Relaxed structures: C

A uniaxial stress strained pure C along [0001]. Positive strain is tensile. The atoms and the rest of the lattice relaxed, so that the only stress is the imposed one.

C (R-3m), relaxed in LDA (GPAW):
{"group": "R-3m", "cell": {"a": 2.446, "c": 9.95}, "sites": [["C", "6c", 0, 0, 0.1666]]}

C (R-3m), -2% uniaxial strain along [0001], relaxed in r2SCAN+rVV10 (VASP):
{"group": "R-3m", "cell": {"a": 2.457, "c": 9.825}, "sites": [["C", "6c", 0, 0, 0.1666]]}

C (R-3m), -2% uniaxial strain along [0001], relaxed in rev-vdW-DF2 (VASP):
{"group": "R-3m", "cell": {"a": 2.465, "c": 9.775}, "sites": [["C", "6c", 0, 0, 0.1666]]}

C (R-3m), -1% uniaxial strain along [0001], relaxed in r2SCAN+rVV10 (VASP):
{"group": "R-3m", "cell": {"a": 2.457, "c": 9.925}, "sites": [["C", "6c", 0, 0, 0.1666]]}

C (R-3m), -1% uniaxial strain along [0001], relaxed in rev-vdW-DF2 (VASP):
{"group": "R-3m", "cell": {"a": 2.466, "c": 9.875}, "sites": [["C", "6c", 0, 0, 0.1666]]}

C (R-3m), +1% uniaxial strain along [0001], relaxed in r2SCAN+rVV10 (VASP):
{"group": "R-3m", "cell": {"a": 2.457, "c": 10.126}, "sites": [["C", "6c", 0, 0, 0.1667]]}

C (R-3m), +1% uniaxial strain along [0001], relaxed in rev-vdW-DF2 (VASP):
{"group": "R-3m", "cell": {"a": 2.466, "c": 10.074}, "sites": [["C", "6c", 0, 0, 0.1666]]}

C (R-3m), +2% uniaxial strain along [0001], relaxed in r2SCAN+rVV10 (VASP):
{"group": "R-3m", "cell": {"a": 2.458, "c": 10.226}, "sites": [["C", "6c", 0, 0, 0.1667]]}

C (R-3m), +2% uniaxial strain along [0001], relaxed in rev-vdW-DF2 (VASP):
{"group": "R-3m", "cell": {"a": 2.466, "c": 10.174}, "sites": [["C", "6c", 0, 0, 0.1666]]}

C (R-3m), +2% uniaxial strain along [0001], relaxed in LDA (GPAW):
{"group": "R-3m", "cell": {"a": 2.446, "c": 10.151}, "sites": [["C", "6c", 0, 0, 0.1666]]}

C (R-3m), +2% uniaxial strain along [0001], other dimensions held, relaxed in r2SCAN+rVV10 (VASP):
{"group": "R-3m", "cell": {"a": 2.457, "c": 10.226}, "sites": [["C", "6c", 0, 0, 0.1667]]}

C (R-3m), +2% uniaxial strain along [0001], other dimensions held, relaxed in rev-vdW-DF2 (VASP):
{"group": "R-3m", "cell": {"a": 2.466, "c": 10.174}, "sites": [["C", "6c", 0, 0, 0.1666]]}
